Relaxed structures: Ru

The amount of V in Ru was varied, by putting it in place of one Ru atom in cells of 36, 24 and 16 atoms. In each cell the atoms and the lattice relaxed.

Ru (P63/mmc), relaxed in WC (Quantum ESPRESSO):
{"group": "P6_3/mmc", "cell": {"a": 2.699, "c": 4.252}, "sites": [["Ru", "2c", "1/3", "2/3", 0.25]]}

V substituting for Ru in Ru (P63/mmc), 2.78% V, relaxed in r2SCAN (our DFT code):
{"group": "P-6m2", "cell": {"a": 8.106, "c": 8.528}, "sites": [["Ru", "1b", 0, 0, 0.5], ["Ru", "1c", "1/3", "2/3", 0], ["Ru", "1d", "1/3", "2/3", 0.5], ["Ru", "1e", "2/3", "1/3", 0], ["Ru", "1f", "2/3", "1/3", 0.5], ["Ru", "6l", 0.3334, 0.0009, 0], ["Ru", "6m", 0.3345, 0.0011, 0.5], ["Ru", "6n", 0.1104, 0.2209, 0.2497], ["Ru", "6n", 0.1114, 0.5557, 0.2497], ["Ru", "6n", 0.4438, 0.2219, 0.2496], ["V", "1a", 0, 0, 0]]}

V substituting for Ru in Ru (P63/mmc), 2.78% V, relaxed in PBEsol (our DFT code):
{"group": "P-6m2", "cell": {"a": 8.068, "c": 8.499}, "sites": [["Ru", "1b", 0, 0, 0.5], ["Ru", "1c", "1/3", "2/3", 0], ["Ru", "1d", "1/3", "2/3", 0.5], ["Ru", "1e", "2/3", "1/3", 0], ["Ru", "1f", "2/3", "1/3", 0.5], ["Ru", "6l", 0.3333, 0.0008, 0], ["Ru", "6m", 0.3343, 0.001, 0.5], ["Ru", "6n", 0.1105, 0.2209, 0.2497], ["Ru", "6n", 0.1113, 0.5557, 0.2498], ["Ru", "6n", 0.4438, 0.2219, 0.2497], ["V", "1a", 0, 0, 0]]}

V substituting for Ru in Ru (P63/mmc), 2.78% V, relaxed in HSE06 (our DFT code):
{"group": "P-6m2", "cell": {"a": 8.053, "c": 8.454}, "sites": [["Ru", "1b", 0, 0, 0.5], ["Ru", "1c", "1/3", "2/3", 0], ["Ru", "1d", "1/3", "2/3", 0.5], ["Ru", "1e", "2/3", "1/3", 0], ["Ru", "1f", "2/3", "1/3", 0.5], ["Ru", "6l", 0.3338, 0.001, 0], ["Ru", "6m", 0.3347, 0.0015, 0.5], ["Ru", "6n", 0.1104, 0.2207, 0.2496], ["Ru", "6n", 0.1114, 0.5557, 0.2497], ["Ru", "6n", 0.4435, 0.2218, 0.2495], ["V", "1a", 0, 0, 0]]}

V substituting for Ru in Ru (P63/mmc), 4.17% V, relaxed in r2SCAN (our DFT code):
{"group": "R32", "cell": {"a": 9.362, "c": 12.781}, "sites": [["Ru", "6c", 0, 0, 0.3325], ["Ru", "9d", 0, 0.5012, 0], ["Ru", "9e", 0, 0.1671, 0.5], ["Ru", "9e", 0, 0.6667, 0.5], ["Ru", "18f", 0, 0.1658, 0.8339], ["Ru", "18f", 0.001, 0.5021, 0.6671], ["V", "3a", 0, 0, 0]]}

V substituting for Ru in Ru (P63/mmc), 4.17% V, relaxed in PBEsol (our DFT code):
{"group": "R32", "cell": {"a": 9.317, "c": 12.739}, "sites": [["Ru", "6c", 0, 0, 0.1675], ["Ru", "9d", 0, 0.167, 0], ["Ru", "9d", 0, 0.6667, 0], ["Ru", "9e", 0, 0.501, 0.5], ["Ru", "18f", 0.0001, 0.1658, 0.3338], ["Ru", "18f", 0.001, 0.5018, 0.167], ["V", "3b", 0, 0, 0.5]]}

V substituting for Ru in Ru (P63/mmc), 4.17% V, relaxed in HSE06 (our DFT code):
{"group": "R32", "cell": {"a": 9.302, "c": 12.672}, "sites": [["Ru", "6c", 0, 0, 0.1676], ["Ru", "9d", 0, 0.167, 0], ["Ru", "9d", 0, 0.6667, 0], ["Ru", "9e", 0, 0.5019, 0.5], ["Ru", "18f", 0, 0.1655, 0.3341], ["Ru", "18f", 0.0009, 0.5028, 0.1672], ["V", "3b", 0, 0, 0.5]]}

V substituting for Ru in Ru (P63/mmc), 6.25% V, relaxed in r2SCAN (our DFT code):
{"group": "Fmm2", "cell": {"a": 8.52, "b": 10.81, "c": 9.357}, "sites": [["Ru", "4a", 0, 0, 0.4584], ["Ru", "8b", 0.25, 0.25, 0.292], ["Ru", "8c", 0, 0.1253, 0.7109], ["Ru", "8c", 0, 0.1254, 0.208], ["Ru", "8c", 0, 0.2496, 0.9569], ["Ru", "8d", 0.2495, 0, 0.292], ["Ru", "16e", 0.2499, 0.1245, 0.5412], ["V", "4a", 0, 0, 0.9571]]}

V substituting for Ru in Ru (P63/mmc), 6.25% V, relaxed in PBEsol (our DFT code):
{"group": "Fmm2", "cell": {"a": 8.49, "b": 10.758, "c": 9.313}, "sites": [["Ru", "4a", 0, 0, 0.4584], ["Ru", "8b", 0.25, 0.25, 0.292], ["Ru", "8c", 0, 0.1252, 0.7106], ["Ru", "8c", 0, 0.1253, 0.2079], ["Ru", "8c", 0, 0.2497, 0.9571], ["Ru", "8d", 0.2496, 0, 0.2919], ["Ru", "16e", 0.25, 0.1245, 0.5413], ["V", "4a", 0, 0, 0.9573]]}

V substituting for Ru in Ru (P63/mmc), 6.25% V, relaxed in WC (Quantum ESPRESSO):
{"group": "Fmm2", "cell": {"a": 8.507, "b": 10.782, "c": 9.334}, "sites": [["Ru", "4a", 0, 0, 0.4584], ["Ru", "8b", 0.25, 0.25, 0.292], ["Ru", "8c", 0, 0.1252, 0.7107], ["Ru", "8c", 0, 0.1253, 0.2079], ["Ru", "8c", 0, 0.2496, 0.9571], ["Ru", "8d", 0.2496, 0, 0.292], ["Ru", "16e", 0.25, 0.1245, 0.5412], ["V", "4a", 0, 0, 0.9573]]}

V substituting for Ru in Ru (P63/mmc), 6.25% V, relaxed in HSE06 (our DFT code):
{"group": "Fmm2", "cell": {"a": 8.444, "b": 10.745, "c": 9.298}, "sites": [["Ru", "4a", 0, 0, 0.4582], ["Ru", "8b", 0.25, 0.25, 0.2924], ["Ru", "8c", 0, 0.1257, 0.7115], ["Ru", "8c", 0, 0.1259, 0.2086], ["Ru", "8c", 0, 0.2497, 0.9565], ["Ru", "8d", 0.2494, 0, 0.2921], ["Ru", "16e", 0.2499, 0.1244, 0.541], ["V", "4a", 0, 0, 0.956]]}

V substituting for Ru in Ru (P63/mmc), 6.25% V, relaxed in HSEsol (our DFT code):
{"group": "Fmm2", "cell": {"a": 8.394, "b": 10.677, "c": 9.238}, "sites": [["Ru", "4a", 0, 0, 0.4582], ["Ru", "8b", 0.25, 0.25, 0.2923], ["Ru", "8c", 0, 0.1257, 0.7114], ["Ru", "8c", 0, 0.1258, 0.2085], ["Ru", "8c", 0, 0.2498, 0.9566], ["Ru", "8d", 0.2494, 0, 0.2921], ["Ru", "16e", 0.2499, 0.1244, 0.541], ["V", "4a", 0, 0, 0.9562]]}
